Relaxed structures: Ti3Si4C7

Biaxial strain was applied to Ti3Si4C7 in the (10-10) plane. Positive strain is tensile. Indices refer to the conventional cell of the ordered crystal (R3m). The atoms and the rest of the lattice relaxed, so that the only stress is the imposed one.

Ti3Si4C7 (R3m), -2% biaxial strain in the (10-10) plane, relaxed in r2SCAN (our DFT code):
{"group": "Cm", "cell": {"a": 5.544, "b": 3.102, "c": 18.261, "beta": 95.6}, "sites": [["C", "2a", 0.0386, 0, 0.1103], ["C", "2a", 0.1005, 0.5, 0.822], ["C", "2a", 0.2163, 0, 0.6677], ["C", "2a", 0.2579, 0.5, 0.2631], ["C", "2a", 0.3171, 0, 0.9556], ["C", "2a", 0.3454, 0.5, 0.5326], ["C", "2a", 0.4732, 0, 0.3978], ["Si", "2a", 0.1872, 0, 0.5655], ["Si", "2a", 0.2791, 0, 0.8527], ["Si", "2a", 0.3144, 0.5, 0.4295], ["Si", "2a", 0.4368, 0, 0.2937], ["Ti", "2a", 0.0014, 0, 0.9993], ["Ti", "2a", 0.06, 0.5, 0.7099], ["Ti", "2a", 0.2221, 0.5, 0.1503]]}

Ti3Si4C7 (R3m), -2% biaxial strain in the (10-10) plane, relaxed in PBEsol (our DFT code):
{"group": "Cm", "cell": {"a": 5.531, "b": 3.091, "c": 18.211, "beta": 95.58}, "sites": [["C", "2a", 0.0385, 0, 0.1105], ["C", "2a", 0.1002, 0.5, 0.8221], ["C", "2a", 0.2153, 0, 0.6681], ["C", "2a", 0.2579, 0.5, 0.2626], ["C", "2a", 0.3181, 0, 0.9559], ["C", "2a", 0.3454, 0.5, 0.5326], ["C", "2a", 0.4737, 0, 0.3975], ["Si", "2a", 0.1868, 0, 0.5655], ["Si", "2a", 0.279, 0, 0.8526], ["Si", "2a", 0.3144, 0.5, 0.4291], ["Si", "2a", 0.4371, 0, 0.2931], ["Ti", "2a", 0.0026, 0, 0.9999], ["Ti", "2a", 0.0589, 0.5, 0.7103], ["Ti", "2a", 0.2222, 0.5, 0.1501]]}

Ti3Si4C7 (R3m), -2% biaxial strain in the (10-10) plane, relaxed in BEEF-vdW (VASP):
{"group": "Cm", "cell": {"a": 5.562, "b": 3.112, "c": 18.357, "beta": 95.6}, "sites": [["C", "2a", 0.0383, 0, 0.1104], ["C", "2a", 0.1007, 0.5, 0.822], ["C", "2a", 0.2163, 0, 0.6673], ["C", "2a", 0.2577, 0.5, 0.2633], ["C", "2a", 0.3174, 0, 0.9554], ["C", "2a", 0.3453, 0.5, 0.5325], ["C", "2a", 0.4731, 0, 0.3978], ["Si", "2a", 0.1872, 0, 0.5653], ["Si", "2a", 0.2793, 0, 0.8526], ["Si", "2a", 0.3142, 0.5, 0.4294], ["Si", "2a", 0.4365, 0, 0.2939], ["Ti", "2a", 0.0018, 0, 0.9996], ["Ti", "2a", 0.0602, 0.5, 0.7099], ["Ti", "2a", 0.222, 0.5, 0.1506]]}

Ti3Si4C7 (R3m), -2% biaxial strain in the (10-10) plane, relaxed in r2SCAN+D3(BJ) (our DFT code):
{"group": "Cm", "cell": {"a": 5.524, "b": 3.09, "c": 18.197, "beta": 95.58}, "sites": [["C", "2a", 0.0389, 0, 0.1103], ["C", "2a", 0.1002, 0.5, 0.822], ["C", "2a", 0.216, 0, 0.6677], ["C", "2a", 0.2581, 0.5, 0.2631], ["C", "2a", 0.317, 0, 0.9555], ["C", "2a", 0.3454, 0.5, 0.5326], ["C", "2a", 0.4734, 0, 0.3978], ["Si", "2a", 0.1871, 0, 0.5654], ["Si", "2a", 0.2788, 0, 0.8526], ["Si", "2a", 0.3145, 0.5, 0.4294], ["Si", "2a", 0.4371, 0, 0.2937], ["Ti", "2a", 0.0014, 0, 0.9993], ["Ti", "2a", 0.0597, 0.5, 0.71], ["Ti", "2a", 0.2225, 0.5, 0.1504]]}

Ti3Si4C7 (R3m), -2% biaxial strain in the (10-10) plane, relaxed in HSE06 (our DFT code):
{"group": "Cm", "cell": {"a": 5.535, "b": 3.096, "c": 18.191, "beta": 95.6}, "sites": [["C", "2a", 0.0386, 0, 0.1103], ["C", "2a", 0.1002, 0.5, 0.8219], ["C", "2a", 0.2162, 0, 0.6682], ["C", "2a", 0.258, 0.5, 0.2626], ["C", "2a", 0.3172, 0, 0.9561], ["C", "2a", 0.3455, 0.5, 0.5328], ["C", "2a", 0.4735, 0, 0.3977], ["Si", "2a", 0.1872, 0, 0.5655], ["Si", "2a", 0.2789, 0, 0.8528], ["Si", "2a", 0.3145, 0.5, 0.4294], ["Si", "2a", 0.4371, 0, 0.2936], ["Ti", "2a", 0.0012, 0, 0.9992], ["Ti", "2a", 0.0598, 0.5, 0.7099], ["Ti", "2a", 0.222, 0.5, 0.1501]]}

Ti3Si4C7 (R3m), -1% biaxial strain in the (10-10) plane, relaxed in r2SCAN (our DFT code):
{"group": "Cm", "cell": {"a": 5.512, "b": 3.133, "c": 18.448, "beta": 95.64}, "sites": [["C", "2a", 0.0369, 0, 0.1101], ["C", "2a", 0.1047, 0.5, 0.8218], ["C", "2a", 0.2195, 0, 0.6673], ["C", "2a", 0.2555, 0.5, 0.2632], ["C", "2a", 0.3187, 0, 0.9554], ["C", "2a", 0.3446, 0.5, 0.5325], ["C", "2a", 0.4691, 0, 0.3978], ["Si", "2a", 0.1878, 0, 0.5654], ["Si", "2a", 0.2825, 0, 0.8528], ["Si", "2a", 0.3118, 0.5, 0.4297], ["Si", "2a", 0.4335, 0, 0.2941], ["Ti", "2a", 0.0015, 0, 0.9994], ["Ti", "2a", 0.0653, 0.5, 0.7098], ["Ti", "2a", 0.2188, 0.5, 0.1506]]}

Ti3Si4C7 (R3m), -1% biaxial strain in the (10-10) plane, relaxed in PBEsol (our DFT code):
{"group": "Cm", "cell": {"a": 5.496, "b": 3.123, "c": 18.399, "beta": 95.66}, "sites": [["C", "2a", 0.0356, 0, 0.1103], ["C", "2a", 0.1052, 0.5, 0.8219], ["C", "2a", 0.2193, 0, 0.6677], ["C", "2a", 0.2548, 0.5, 0.2627], ["C", "2a", 0.3203, 0, 0.9557], ["C", "2a", 0.3445, 0.5, 0.5325], ["C", "2a", 0.469, 0, 0.3975], ["Si", "2a", 0.1876, 0, 0.5655], ["Si", "2a", 0.2833, 0, 0.8527], ["Si", "2a", 0.3115, 0.5, 0.4294], ["Si", "2a", 0.433, 0, 0.2935], ["Ti", "2a", 0.0032, 0, 0], ["Ti", "2a", 0.0651, 0.5, 0.7103], ["Ti", "2a", 0.2177, 0.5, 0.1504]]}

Ti3Si4C7 (R3m), -1% biaxial strain in the (10-10) plane, relaxed in BEEF-vdW (VASP):
{"group": "Cm", "cell": {"a": 5.53, "b": 3.144, "c": 18.545, "beta": 95.62}, "sites": [["C", "2a", 0.0369, 0, 0.1102], ["C", "2a", 0.1045, 0.5, 0.8218], ["C", "2a", 0.2194, 0, 0.667], ["C", "2a", 0.2557, 0.5, 0.2634], ["C", "2a", 0.3184, 0, 0.9552], ["C", "2a", 0.3446, 0.5, 0.5324], ["C", "2a", 0.4692, 0, 0.3979], ["Si", "2a", 0.1878, 0, 0.5652], ["Si", "2a", 0.2823, 0, 0.8527], ["Si", "2a", 0.3119, 0.5, 0.4296], ["Si", "2a", 0.4337, 0, 0.2942], ["Ti", "2a", 0.0014, 0, 0.9996], ["Ti", "2a", 0.0653, 0.5, 0.7099], ["Ti", "2a", 0.219, 0.5, 0.1509]]}

Ti3Si4C7 (R3m), -1% biaxial strain in the (10-10) plane, relaxed in r2SCAN+D3(BJ) (our DFT code):
{"group": "Cm", "cell": {"a": 5.492, "b": 3.122, "c": 18.384, "beta": 95.62}, "sites": [["C", "2a", 0.0373, 0, 0.1102], ["C", "2a", 0.1043, 0.5, 0.8219], ["C", "2a", 0.2192, 0, 0.6673], ["C", "2a", 0.2559, 0.5, 0.2632], ["C", "2a", 0.3183, 0, 0.9553], ["C", "2a", 0.3446, 0.5, 0.5325], ["C", "2a", 0.4693, 0, 0.3978], ["Si", "2a", 0.1877, 0, 0.5654], ["Si", "2a", 0.2821, 0, 0.8527], ["Si", "2a", 0.3119, 0.5, 0.4296], ["Si", "2a", 0.4339, 0, 0.2941], ["Ti", "2a", 0.0012, 0, 0.9994], ["Ti", "2a", 0.065, 0.5, 0.7099], ["Ti", "2a", 0.2193, 0.5, 0.1507]]}

Ti3Si4C7 (R3m), -1% biaxial strain in the (10-10) plane, relaxed in HSE06 (our DFT code):
{"group": "Cm", "cell": {"a": 5.502, "b": 3.127, "c": 18.377, "beta": 95.63}, "sites": [["C", "2a", 0.0373, 0, 0.1102], ["C", "2a", 0.1043, 0.5, 0.8217], ["C", "2a", 0.2194, 0, 0.6679], ["C", "2a", 0.2557, 0.5, 0.2627], ["C", "2a", 0.3185, 0, 0.9559], ["C", "2a", 0.3447, 0.5, 0.5326], ["C", "2a", 0.4693, 0, 0.3977], ["Si", "2a", 0.1877, 0, 0.5655], ["Si", "2a", 0.2822, 0, 0.8529], ["Si", "2a", 0.3119, 0.5, 0.4296], ["Si", "2a", 0.4338, 0, 0.2939], ["Ti", "2a", 0.001, 0, 0.9993], ["Ti", "2a", 0.0651, 0.5, 0.7098], ["Ti", "2a", 0.219, 0.5, 0.1503]]}

Ti3Si4C7 (R3m), +1% biaxial strain in the (10-10) plane, relaxed in r2SCAN (our DFT code):
{"group": "Cm", "cell": {"a": 5.453, "b": 3.197, "c": 18.82, "beta": 95.61}, "sites": [["C", "2a", 0.0368, 0.5, 0.602], ["C", "2a", 0.1561, 0, 0.4677], ["C", "2a", 0.1822, 0.5, 0.045], ["C", "2a", 0.2464, 0, 0.7366], ["C", "2a", 0.2749, 0.5, 0.3333], ["C", "2a", 0.3907, 0, 0.1785], ["C", "2a", 0.4634, 0.5, 0.8901], ["Si", "2a", 0.0702, 0.5, 0.7053], ["Si", "2a", 0.1916, 0, 0.57], ["Si", "2a", 0.2143, 0.5, 0.147], ["Si", "2a", 0.3107, 0.5, 0.4346], ["Ti", "2a", 0.0021, 0, 0.0006], ["Ti", "2a", 0.2848, 0, 0.849], ["Ti", "2a", 0.4256, 0, 0.2903]]}

Ti3Si4C7 (R3m), +1% biaxial strain in the (10-10) plane, relaxed in PBEsol (our DFT code):
{"group": "Cm", "cell": {"a": 5.432, "b": 3.186, "c": 18.769, "beta": 95.59}, "sites": [["C", "2a", 0.037, 0.5, 0.6024], ["C", "2a", 0.156, 0, 0.4677], ["C", "2a", 0.1834, 0.5, 0.0447], ["C", "2a", 0.2462, 0, 0.7372], ["C", "2a", 0.2743, 0.5, 0.333], ["C", "2a", 0.3912, 0, 0.1785], ["C", "2a", 0.4623, 0.5, 0.89], ["Si", "2a", 0.0702, 0.5, 0.7058], ["Si", "2a", 0.1915, 0, 0.5703], ["Si", "2a", 0.2151, 0.5, 0.1471], ["Si", "2a", 0.3104, 0.5, 0.4346], ["Ti", "2a", 0.0033, 0, 0], ["Ti", "2a", 0.284, 0, 0.8491], ["Ti", "2a", 0.425, 0, 0.2898]]}

Ti3Si4C7 (R3m), +1% biaxial strain in the (10-10) plane, relaxed in BEEF-vdW (VASP):
{"group": "Cm", "cell": {"a": 5.472, "b": 3.207, "c": 18.919, "beta": 95.6}, "sites": [["C", "2a", 0.0369, 0.5, 0.602], ["C", "2a", 0.1563, 0, 0.4678], ["C", "2a", 0.1821, 0.5, 0.0452], ["C", "2a", 0.2464, 0, 0.7364], ["C", "2a", 0.2751, 0.5, 0.3336], ["C", "2a", 0.3906, 0, 0.1785], ["C", "2a", 0.4633, 0.5, 0.89], ["Si", "2a", 0.0703, 0.5, 0.7052], ["Si", "2a", 0.1917, 0, 0.57], ["Si", "2a", 0.2142, 0.5, 0.1471], ["Si", "2a", 0.3109, 0.5, 0.4348], ["Ti", "2a", 0.0019, 0, 0.0004], ["Ti", "2a", 0.2846, 0, 0.8488], ["Ti", "2a", 0.4257, 0, 0.2903]]}

Ti3Si4C7 (R3m), +1% biaxial strain in the (10-10) plane, relaxed in r2SCAN+D3(BJ) (our DFT code):
{"group": "Cm", "cell": {"a": 5.433, "b": 3.185, "c": 18.756, "beta": 95.63}, "sites": [["C", "2a", 0.0363, 0, 0.1099], ["C", "2a", 0.1095, 0.5, 0.8216], ["C", "2a", 0.2253, 0, 0.6667], ["C", "2a", 0.2533, 0.5, 0.2634], ["C", "2a", 0.318, 0, 0.955], ["C", "2a", 0.3439, 0.5, 0.5323], ["C", "2a", 0.4629, 0, 0.3979], ["Si", "2a", 0.1893, 0, 0.5653], ["Si", "2a", 0.2859, 0, 0.8529], ["Si", "2a", 0.3082, 0.5, 0.43], ["Si", "2a", 0.4295, 0, 0.2947], ["Ti", "2a", 0.0747, 0.5, 0.7098], ["Ti", "2a", 0.215, 0.5, 0.1511], ["Ti", "2a", 0.4981, 0.5, 0.9994]]}

Ti3Si4C7 (R3m), +1% biaxial strain in the (10-10) plane, relaxed in HSE06 (our DFT code):
{"group": "Cm", "cell": {"a": 5.442, "b": 3.191, "c": 18.749, "beta": 95.64}, "sites": [["C", "2a", 0.0371, 0.5, 0.6022], ["C", "2a", 0.1561, 0, 0.4676], ["C", "2a", 0.1818, 0.5, 0.0445], ["C", "2a", 0.2469, 0, 0.7371], ["C", "2a", 0.2745, 0.5, 0.3327], ["C", "2a", 0.3906, 0, 0.1786], ["C", "2a", 0.4636, 0.5, 0.89], ["Si", "2a", 0.0706, 0.5, 0.7055], ["Si", "2a", 0.1918, 0, 0.5701], ["Si", "2a", 0.2141, 0.5, 0.1469], ["Si", "2a", 0.3106, 0.5, 0.4346], ["Ti", "2a", 0.0018, 0, 0.0007], ["Ti", "2a", 0.285, 0, 0.8493], ["Ti", "2a", 0.4254, 0, 0.2903]]}

Ti3Si4C7 (R3m), +2% biaxial strain in the (10-10) plane, relaxed in r2SCAN (our DFT code):
{"group": "Cm", "cell": {"a": 5.426, "b": 3.228, "c": 19.006, "beta": 95.6}, "sites": [["C", "2a", 0.0393, 0.5, 0.602], ["C", "2a", 0.1563, 0, 0.4678], ["C", "2a", 0.183, 0.5, 0.0451], ["C", "2a", 0.2471, 0, 0.7365], ["C", "2a", 0.2722, 0.5, 0.3336], ["C", "2a", 0.389, 0, 0.1786], ["C", "2a", 0.4634, 0.5, 0.8901], ["Si", "2a", 0.0717, 0.5, 0.705], ["Si", "2a", 0.193, 0, 0.5698], ["Si", "2a", 0.2132, 0.5, 0.1469], ["Si", "2a", 0.3099, 0.5, 0.4347], ["Ti", "2a", 0.0042, 0, 0.0007], ["Ti", "2a", 0.2864, 0, 0.8489], ["Ti", "2a", 0.4214, 0, 0.2904]]}

Ti3Si4C7 (R3m), +2% biaxial strain in the (10-10) plane, relaxed in PBEsol (our DFT code):
{"group": "Cm", "cell": {"a": 5.402, "b": 3.217, "c": 18.954, "beta": 95.57}, "sites": [["C", "2a", 0.0383, 0, 0.1099], ["C", "2a", 0.1101, 0.5, 0.8214], ["C", "2a", 0.2289, 0, 0.6668], ["C", "2a", 0.2534, 0.5, 0.2629], ["C", "2a", 0.3148, 0, 0.9552], ["C", "2a", 0.344, 0.5, 0.5322], ["C", "2a", 0.4604, 0, 0.3977], ["Si", "2a", 0.1907, 0, 0.5653], ["Si", "2a", 0.2855, 0, 0.853], ["Si", "2a", 0.3072, 0.5, 0.4299], ["Si", "2a", 0.4283, 0, 0.2944], ["Ti", "2a", 0.0799, 0.5, 0.7101], ["Ti", "2a", 0.2147, 0.5, 0.1511], ["Ti", "2a", 0.4936, 0.5, 0]]}

Ti3Si4C7 (R3m), +2% biaxial strain in the (10-10) plane, relaxed in BEEF-vdW (VASP):
{"group": "Cm", "cell": {"a": 5.445, "b": 3.239, "c": 19.106, "beta": 95.58}, "sites": [["C", "2a", 0.0393, 0.5, 0.6019], ["C", "2a", 0.1565, 0, 0.4679], ["C", "2a", 0.1829, 0.5, 0.0453], ["C", "2a", 0.247, 0, 0.7363], ["C", "2a", 0.2725, 0.5, 0.3339], ["C", "2a", 0.3889, 0, 0.1786], ["C", "2a", 0.4632, 0.5, 0.8901], ["Si", "2a", 0.0717, 0.5, 0.7049], ["Si", "2a", 0.1931, 0, 0.5699], ["Si", "2a", 0.2132, 0.5, 0.147], ["Si", "2a", 0.3101, 0.5, 0.4349], ["Ti", "2a", 0.004, 0, 0.0004], ["Ti", "2a", 0.2862, 0, 0.8487], ["Ti", "2a", 0.4215, 0, 0.2904]]}

Ti3Si4C7 (R3m), +2% biaxial strain in the (10-10) plane, relaxed in r2SCAN+D3(BJ) (our DFT code):
{"group": "Cm", "cell": {"a": 5.405, "b": 3.216, "c": 18.941, "beta": 95.62}, "sites": [["C", "2a", 0.0398, 0.5, 0.602], ["C", "2a", 0.1563, 0, 0.4678], ["C", "2a", 0.1826, 0.5, 0.0452], ["C", "2a", 0.2476, 0, 0.7365], ["C", "2a", 0.2718, 0.5, 0.3336], ["C", "2a", 0.3886, 0, 0.1786], ["C", "2a", 0.4639, 0.5, 0.8901], ["Si", "2a", 0.0723, 0.5, 0.705], ["Si", "2a", 0.1933, 0, 0.5699], ["Si", "2a", 0.2129, 0.5, 0.147], ["Si", "2a", 0.3098, 0.5, 0.4347], ["Ti", "2a", 0.0038, 0, 0.0006], ["Ti", "2a", 0.2869, 0, 0.8488], ["Ti", "2a", 0.4207, 0, 0.2903]]}

Ti3Si4C7 (R3m), +2% biaxial strain in the (10-10) plane, relaxed in HSE06 (our DFT code):
{"group": "Cm", "cell": {"a": 5.414, "b": 3.222, "c": 18.934, "beta": 95.63}, "sites": [["C", "2a", 0.0363, 0, 0.1099], ["C", "2a", 0.1113, 0.5, 0.8213], ["C", "2a", 0.2285, 0, 0.667], ["C", "2a", 0.2522, 0.5, 0.263], ["C", "2a", 0.3176, 0, 0.9554], ["C", "2a", 0.3437, 0.5, 0.5323], ["C", "2a", 0.4602, 0, 0.3979], ["Si", "2a", 0.1903, 0, 0.5654], ["Si", "2a", 0.2871, 0, 0.8532], ["Si", "2a", 0.3067, 0.5, 0.43], ["Si", "2a", 0.4276, 0, 0.2948], ["Ti", "2a", 0.079, 0.5, 0.7096], ["Ti", "2a", 0.2133, 0.5, 0.1509], ["Ti", "2a", 0.4963, 0.5, 0.9993]]}

Ti3Si4C7 (R3m), +2% biaxial strain in the (10-10) plane, other dimensions held, relaxed in r2SCAN (our DFT code):
{"group": "Cm", "cell": {"a": 5.482, "b": 3.228, "c": 19.003, "beta": 95.52}, "sites": [["C", "2a", 0.037, 0, 0.1099], ["C", "2a", 0.1099, 0.5, 0.8215], ["C", "2a", 0.2252, 0, 0.6667], ["C", "2a", 0.254, 0.5, 0.2633], ["C", "2a", 0.3176, 0, 0.9551], ["C", "2a", 0.3436, 0.5, 0.5323], ["C", "2a", 0.4628, 0, 0.398], ["Si", "2a", 0.189, 0, 0.5654], ["Si", "2a", 0.2861, 0, 0.8531], ["Si", "2a", 0.3081, 0.5, 0.4301], ["Si", "2a", 0.43, 0, 0.2948], ["Ti", "2a", 0.0747, 0.5, 0.7095], ["Ti", "2a", 0.215, 0.5, 0.1508], ["Ti", "2a", 0.4971, 0.5, 0.9992]]}

Ti3Si4C7 (R3m), +2% biaxial strain in the (10-10) plane, other dimensions held, relaxed in PBEsol (our DFT code):
{"group": "Cm", "cell": {"a": 5.463, "b": 3.217, "c": 18.952, "beta": 95.51}, "sites": [["C", "2a", 0.0377, 0, 0.11], ["C", "2a", 0.1095, 0.5, 0.8215], ["C", "2a", 0.2257, 0, 0.667], ["C", "2a", 0.2541, 0.5, 0.2628], ["C", "2a", 0.3168, 0, 0.9554], ["C", "2a", 0.3436, 0.5, 0.5323], ["C", "2a", 0.4626, 0, 0.3977], ["Si", "2a", 0.1893, 0, 0.5655], ["Si", "2a", 0.2855, 0, 0.8531], ["Si", "2a", 0.3081, 0.5, 0.4298], ["Si", "2a", 0.4298, 0, 0.2943], ["Ti", "2a", 0.0753, 0.5, 0.71], ["Ti", "2a", 0.2155, 0.5, 0.1507], ["Ti", "2a", 0.4964, 0.5, 0.9999]]}

Ti3Si4C7 (R3m), +2% biaxial strain in the (10-10) plane, other dimensions held, relaxed in BEEF-vdW (VASP):
{"group": "Cm", "cell": {"a": 5.5, "b": 3.239, "c": 19.103, "beta": 95.51}, "sites": [["C", "2a", 0.0374, 0, 0.11], ["C", "2a", 0.1097, 0.5, 0.8215], ["C", "2a", 0.225, 0, 0.6664], ["C", "2a", 0.2542, 0.5, 0.2636], ["C", "2a", 0.3175, 0, 0.9549], ["C", "2a", 0.3435, 0.5, 0.5322], ["C", "2a", 0.4628, 0, 0.3981], ["Si", "2a", 0.1889, 0, 0.5652], ["Si", "2a", 0.2859, 0, 0.853], ["Si", "2a", 0.3081, 0.5, 0.4301], ["Si", "2a", 0.4301, 0, 0.2949], ["Ti", "2a", 0.0746, 0.5, 0.7096], ["Ti", "2a", 0.2153, 0.5, 0.1511], ["Ti", "2a", 0.4971, 0.5, 0.9995]]}

Ti3Si4C7 (R3m), +2% biaxial strain in the (10-10) plane, other dimensions held, relaxed in r2SCAN+D3(BJ) (our DFT code):
{"group": "Cm", "cell": {"a": 5.461, "b": 3.216, "c": 18.938, "beta": 95.52}, "sites": [["C", "2a", 0.0372, 0, 0.1099], ["C", "2a", 0.1099, 0.5, 0.8215], ["C", "2a", 0.2252, 0, 0.6666], ["C", "2a", 0.254, 0.5, 0.2634], ["C", "2a", 0.3175, 0, 0.955], ["C", "2a", 0.3436, 0.5, 0.5323], ["C", "2a", 0.4627, 0, 0.398], ["Si", "2a", 0.189, 0, 0.5654], ["Si", "2a", 0.286, 0, 0.8531], ["Si", "2a", 0.308, 0.5, 0.4301], ["Si", "2a", 0.4299, 0, 0.2948], ["Ti", "2a", 0.0748, 0.5, 0.7096], ["Ti", "2a", 0.2151, 0.5, 0.151], ["Ti", "2a", 0.497, 0.5, 0.9993]]}

Ti3Si4C7 (R3m), +2% biaxial strain in the (10-10) plane, other dimensions held, relaxed in HSE06 (our DFT code):
{"group": "Cm", "cell": {"a": 5.471, "b": 3.222, "c": 18.931, "beta": 95.53}, "sites": [["C", "2a", 0.0371, 0, 0.11], ["C", "2a", 0.1098, 0.5, 0.8213], ["C", "2a", 0.2254, 0, 0.6673], ["C", "2a", 0.2538, 0.5, 0.2629], ["C", "2a", 0.3178, 0, 0.9556], ["C", "2a", 0.3436, 0.5, 0.5324], ["C", "2a", 0.4626, 0, 0.3979], ["Si", "2a", 0.1891, 0, 0.5655], ["Si", "2a", 0.2861, 0, 0.8532], ["Si", "2a", 0.308, 0.5, 0.43], ["Si", "2a", 0.4298, 0, 0.2947], ["Ti", "2a", 0.0747, 0.5, 0.7095], ["Ti", "2a", 0.2151, 0.5, 0.1506], ["Ti", "2a", 0.4973, 0.5, 0.9992]]}
